Relaxed structures: PI3

In PI3, every P atom was replaced by As or Sb. Each began in the structure of PI3, and the atoms and the lattice relaxed within its symmetry.

PI3 (P63), relaxed in LDA (GPAW):
{"group": "P6_3", "cell": {"a": 6.815, "c": 6.819}, "sites": [["I", "6c", 0.0114, 0.3291, 0.9965], ["P", "2b", "1/3", "2/3", 0.1564]]}

AsI3 (P63), relaxed in r2SCAN+D3(BJ) (VASP):
{"group": "P6_3", "cell": {"a": 7.217, "c": 7.284}, "sites": [["As", "2b", "1/3", "2/3", 0.1542], ["I", "6c", 0.0222, 0.3338, 0.9973]]}

AsI3 (P63), relaxed in rev-vdW-DF2 (VASP):
{"group": "P6_3", "cell": {"a": 7.144, "c": 7.039}, "sites": [["As", "2b", "1/3", "2/3", 0.1625], ["I", "6c", 0.0121, 0.3265, 0.9945]]}

AsI3 (P63), relaxed in LDA (GPAW):
{"group": "P6_3", "cell": {"a": 6.931, "c": 6.696}, "sites": [["As", "2b", "1/3", "2/3", 0.1742], ["I", "6c", 0.0045, 0.3209, 0.9906]]}

SbI3 (P63), relaxed in r2SCAN+D3(BJ) (VASP):
{"group": "P6_3", "cell": {"a": 7.487, "c": 7.175}, "sites": [["I", "6c", 0.0217, 0.327, 0.9888], ["Sb", "2b", "1/3", "2/3", 0.1796]]}

SbI3 (P63), relaxed in rev-vdW-DF2 (VASP):
{"group": "P6_3", "cell": {"a": 7.391, "c": 6.938}, "sites": [["I", "6c", 0.0081, 0.3184, 0.9829], ["Sb", "2b", "1/3", "2/3", 0.1974]]}

AsI3 (P63), held on the lattice of PI3, relaxed in r2SCAN+D3(BJ) (VASP):
{"group": "P6_3", "cell": {"a": 7.102, "c": 7.39}, "sites": [["As", "2b", "1/3", "2/3", 0.1526], ["I", "6c", 0.015, 0.3308, 0.9978]]}

AsI3 (P63), held on the lattice of PI3, relaxed in rev-vdW-DF2 (VASP):
{"group": "P6_3", "cell": {"a": 7.032, "c": 7.183}, "sites": [["As", "2b", "1/3", "2/3", 0.1603], ["I", "6c", 0.0058, 0.3235, 0.9952]]}

AsI3 (P63), held on the lattice of PI3, relaxed in LDA (GPAW):
{"group": "P6_3", "cell": {"a": 6.814, "c": 6.819}, "sites": [["As", "2b", "1/3", "2/3", 0.1725], ["I", "6c", 0.0014, 0.6822, 0.4912]]}
